Relaxed structures: RuAl2

In RuAl2, every Ru atom was replaced by Ni, Cu or Ir. Each began in the structure of RuAl2, and the atoms and the lattice relaxed within its symmetry.

NiAl2 (I4/mmm), unstable to distortion according to a learned potential, relaxed in r2SCAN (VASP):
{"group": "I4/mmm", "cell": {"a": 3.114, "c": 8.077}, "sites": [["Al", "4e", 0, 0, 0.3432], ["Ni", "2a", 0, 0, 0]]}

NiAl2 (I4/mmm), unstable to distortion according to a learned potential, relaxed in LDA (GPAW):
{"group": "I4/mmm", "cell": {"a": 3.118, "c": 7.881}, "sites": [["Al", "4e", 0, 0, 0.3424], ["Ni", "2a", 0, 0, 0]]}

NiAl2 (I4/mmm), unstable to distortion according to a learned potential, relaxed in r2SCAN+rVV10 (VASP):
{"group": "I4/mmm", "cell": {"a": 3.11, "c": 8.058}, "sites": [["Al", "4e", 0, 0, 0.3431], ["Ni", "2a", 0, 0, 0]]}

CuAl2 (I4/mmm), unstable to distortion according to a learned potential, relaxed in LDA (GPAW):
{"group": "I4/mmm", "cell": {"a": 2.743, "c": 11.057}, "sites": [["Al", "4e", 0, 0, 0.3473], ["Cu", "2a", 0, 0, 0]]}

CuAl2 (I4/mmm), unstable to distortion according to a learned potential, relaxed in r2SCAN+rVV10 (VASP):
{"group": "I4/mmm", "cell": {"a": 2.764, "c": 11.069}, "sites": [["Al", "4e", 0, 0, 0.3454], ["Cu", "2a", 0, 0, 0]]}

IrAl2 (I4/mmm), unstable to distortion according to a learned potential, relaxed in PBEsol (VASP):
{"group": "I4/mmm", "cell": {"a": 3.244, "c": 8.06}, "sites": [["Al", "4e", 0, 0, 0.3382], ["Ir", "2a", 0, 0, 0]]}

IrAl2 (I4/mmm), unstable to distortion according to a learned potential, relaxed in LDA (GPAW):
{"group": "I4/mmm", "cell": {"a": 3.225, "c": 7.997}, "sites": [["Al", "4e", 0, 0, 0.3382], ["Ir", "2a", 0, 0, 0]]}

IrAl2 (I4/mmm), unstable to distortion according to a learned potential, relaxed in r2SCAN+rVV10 (VASP):
{"group": "I4/mmm", "cell": {"a": 3.238, "c": 8.064}, "sites": [["Al", "4e", 0, 0, 0.3381], ["Ir", "2a", 0, 0, 0]]}

CuAl2 (I4/mmm), held on the lattice of RuAl2, relaxed in r2SCAN (VASP):
{"group": "I4/mmm", "cell": {"a": 3.123, "c": 8.435}, "sites": [["Al", "4e", 0, 0, 0.3418], ["Cu", "2a", 0, 0, 0]]}

CuAl2 (I4/mmm), held on the lattice of RuAl2, relaxed in LDA (GPAW):
{"group": "I4/mmm", "cell": {"a": 3.104, "c": 8.355}, "sites": [["Al", "4e", 0, 0, 0.3424], ["Cu", "2a", 0, 0, 0]]}

CuAl2 (I4/mmm), held on the lattice of RuAl2, relaxed in r2SCAN+rVV10 (VASP):
{"group": "I4/mmm", "cell": {"a": 3.118, "c": 8.423}, "sites": [["Al", "4e", 0, 0, 0.3417], ["Cu", "2a", 0, 0, 0]]}
